Relaxed structures: SbAs2Se6

Films of SbAs2Se6 were cut with (010) or (110) faces. Each has the bulk's composition, and bare surfaces. Indices refer to the conventional cell of the ordered crystal (C2/c). The in-plane lattice was held at the bulk's, and all atoms relaxed.

The (010) surface of SbAs2Se6 (C2/c), 10.4 Å film, relaxed in PBEsol:
36
Lattice="12.124 0.0005 0 -0.2137 6.8577 0 0 0 22.9904" pbc="T T F"
Se 3.539 4.123 6.335
Se 8.265 6.164 6.335
Sb 5.902 5.144 7.642
Se 4.378 0.508 7.673
Se 7.639 2.921 7.673
Se 11.327 0.254 8.221
Se 0.69 3.176 8.221
As 2.597 4.934 8.306
As 9.206 5.353 8.306
Sb 6.009 1.715 9.382
As 2.478 1.64 9.777
As 9.539 1.789 9.777
Se 4.384 3.983 9.848
Se 7.419 6.304 9.848
Se 11.3 3.612 10.022
Se 0.503 6.675 10.022
Se 4.146 0.41 11.224
Se 7.872 3.019 11.224
Se 10.208 0.41 11.767
Se 1.81 3.019 11.767
Se 5.238 3.611 12.969
Se 6.565 6.676 12.969
Se 10.446 3.984 13.143
Se 1.357 6.303 13.143
As 8.54 1.64 13.213
As 3.477 1.789 13.213
Sb -0.053 1.714 13.608
As 8.659 4.935 14.685
As 3.144 5.352 14.685
Se 5.265 0.254 14.769
Se 6.752 3.176 14.769
Se 10.44 0.509 15.317
Se 1.577 2.921 15.317
Sb -0.16 5.143 15.348
Se 9.601 4.124 16.656
Se 2.203 6.163 16.656

The (110) surface of SbAs2Se6 (C2/c), 15.8 Å film, relaxed in PBEsol:
36
Lattice="6.861 -0.0002 0 -3.2417 7.9898 0 0 0 28.3096" pbc="T T F"
Se 2.59 5.289 6.743
Se 3.884 2.642 6.758
Sb 5.167 0.204 7.018
As 4.631 4.56 7.917
Se -0.245 7.102 7.867
As 1.397 5.672 9.105
Se 0.288 3.426 9.171
Se 6.462 0.183 9.266
Se 3.02 1.978 10.054
Se 3.69 4.232 10.266
As 4.944 0.78 11.184
Se 0.245 6.726 11.195
Se -0.284 3.374 11.48
Se -2.896 7.234 12.28
As 1.564 1.973 12.533
Se 3.014 3.767 13.582
Sb 1.702 6.264 13.55
Se 3.821 0.732 13.939
Se -0.58 4.859 14.371
Se 0.227 1.823 14.727
Sb -1.702 7.316 14.759
As 1.677 3.617 15.777
Se 2.896 6.346 16.029
Se 3.525 2.217 16.83
As -1.703 4.811 17.125
Se -0.245 6.854 17.115
Se -0.449 1.358 18.044
Se 0.221 3.613 18.256
Se 3.64 5.407 19.043
Se 2.953 2.165 19.139
As -1.398 7.908 19.205
As 5.472 1.031 20.393
Se 0.245 6.478 20.442
Sb -1.926 5.386 21.291
Se 0.651 0.302 21.567
Se -0.642 2.949 21.551
